Relaxed structures: Pd5Ni

Films of Pd5Ni with (101) faces were cut to different thicknesses. Each has the bulk's composition, and bare surfaces. Indices refer to the conventional cell of the ordered crystal (P4/mmm). On the cubic axes of the simpler crystal in which Ni and Pd aren't told apart, (101) is of the type {331}. The in-plane lattice was held at the bulk's, and all atoms relaxed.

The (101) surface of Pd5Ni (P4/mmm), 5.3 Å film, spin-polarized, relaxed in r2SCAN:
12
Lattice="11.6282 0 0 0 2.7556 0 0 0 17.4963" pbc="T T F"
Pd 7.245 0 6.465
Pd 1.383 1.378 6.765
Pd 5.08 1.378 7.335
Ni 11.065 0 7.629
Pd 9 1.378 8.019
Pd 3.017 0 8.408
Pd 6.696 0 9.089
Pd 0.713 1.378 9.478
Ni 10.276 0 9.867
Pd 4.633 1.378 10.162
Pd 8.33 1.378 10.731
Pd 2.468 0 11.031

The (101) surface of Pd5Ni (P4/mmm), 5.3 Å film, spin-polarized, relaxed in PBEsol:
12
Lattice="11.6126 0 0 0 2.7209 0 0 0 17.4963" pbc="T T F"
Pd 7.275 0 6.565
Pd 1.31 1.36 6.69
Pd 5.131 1.36 7.413
Ni 11.027 0 7.604
Pd 8.983 1.36 8.114
Pd 2.976 0 8.276
Pd 6.724 0 9.22
Pd 0.717 1.36 9.382
Ni 10.285 0 9.893
Pd 4.569 1.36 10.084
Pd 8.39 1.36 10.807
Pd 2.425 0 10.932

The (101) surface of Pd5Ni (P4/mmm), 7.9 Å film, spin-polarized, relaxed in r2SCAN:
18
Lattice="11.6282 0 0 0 2.7556 0 0 0 20.1415" pbc="T T F"
Pd 7.38 0 6.607
Pd 1.301 1.378 6.579
Pd 5.152 1.378 7.353
Ni 10.998 0 7.486
Pd 2.998 0 8.245
Pd 9.051 1.378 8.298
Pd 6.743 0 9.171
Pd 0.753 1.378 9.191
Ni 10.351 0 10.071
Pd 4.537 1.378 10.071
Pd 2.332 0 10.971
Pd 8.322 1.378 10.95
Pd 0.024 1.378 11.844
Pd 6.077 0 11.897
Ni 9.705 0 12.656
Pd 3.923 1.378 12.789
Pd 1.694 0 13.535
Pd 7.774 1.378 13.562

The (101) surface of Pd5Ni (P4/mmm), 7.9 Å film, spin-polarized, relaxed in PBEsol:
18
Lattice="11.6126 0 0 0 2.7209 0 0 0 20.1415" pbc="T T F"
Pd 7.328 0 6.633
Pd 1.271 1.36 6.627
Pd 5.126 1.36 7.393
Ni 10.975 0 7.591
Pd 2.972 0 8.249
Pd 9.002 1.36 8.277
Pd 6.734 0 9.197
Pd 0.744 1.36 9.23
Ni 10.338 0 10.071
Pd 4.531 1.36 10.071
Pd 2.328 0 10.945
Pd 8.319 1.36 10.911
Pd 6.091 0 11.893
Pd 0.06 1.36 11.864
Ni 9.7 0 12.551
Pd 3.936 1.36 12.749
Pd 1.734 0 13.508
Pd 7.791 1.36 13.514

The (101) surface of Pd5Ni (P4/mmm), 10.6 Å film, spin-polarized, relaxed in r2SCAN:
24
Lattice="11.6282 0 0 0 2.7556 0 0 0 22.7866" pbc="T T F"
Pd 1.293 1.378 6.548
Pd 7.374 0 6.61
Pd 5.158 1.378 7.347
Ni 10.996 0 7.461
Pd 2.997 0 8.197
Pd 9.054 1.378 8.287
Pd 6.774 0 9.19
Pd 0.76 1.378 9.165
Ni 10.347 0 10.039
Pd 4.516 1.378 10.035
Pd 2.331 0 10.968
Pd 8.386 1.378 11.01
Pd 6.105 0 11.819
Pd 0.05 1.378 11.776
Ni 9.717 0 12.748
Pd 3.92 1.378 12.751
Pd 1.662 0 13.596
Pd 7.676 1.378 13.622
Pd 11.011 1.378 14.5
Pd 5.439 0 14.589
Ni 9.068 0 15.326
Pd 3.278 1.378 15.44
Pd 1.063 0 16.177
Pd 7.144 1.378 16.239

The (101) surface of Pd5Ni (P4/mmm), 10.6 Å film, spin-polarized, relaxed in PBEsol:
24
Lattice="11.6126 0 0 0 2.7209 0 0 0 22.7866" pbc="T T F"
Pd 1.256 1.36 6.607
Pd 7.328 0 6.667
Pd 5.13 1.36 7.412
Ni 10.967 0 7.569
Pd 2.959 0 8.22
Pd 9.009 1.36 8.299
Pd 6.755 0 9.226
Pd 0.741 1.36 9.208
Ni 10.326 0 10.068
Pd 4.498 1.36 10.057
Pd 2.312 0 10.966
Pd 8.373 1.36 10.986
Pd 6.113 0 11.82
Pd 0.052 1.36 11.801
Ni 9.712 0 12.719
Pd 3.926 1.36 12.73
Pd 1.67 0 13.56
Pd 7.684 1.36 13.578
Pd 11.028 1.36 14.488
Pd 5.465 0 14.566
Ni 9.071 0 15.217
Pd 3.295 1.36 15.375
Pd 1.097 0 16.12
Pd 7.169 1.36 16.18
